Relaxed structures: NiGe

In NiGe, every Ge atom was replaced by Al or Si. Each began in the structure of NiGe, and the atoms and the lattice relaxed within its symmetry.

NiSi (Pnma), held on the lattice of NiGe, relaxed in PBEsol (VASP):
{"group": "Pnma", "cell": {"a": 5.324, "b": 3.433, "c": 5.74}, "sites": [["Ni", "4c", 0.0046, 0.25, 0.8081], ["Si", "4c", 0.184, 0.25, 0.4175]]}
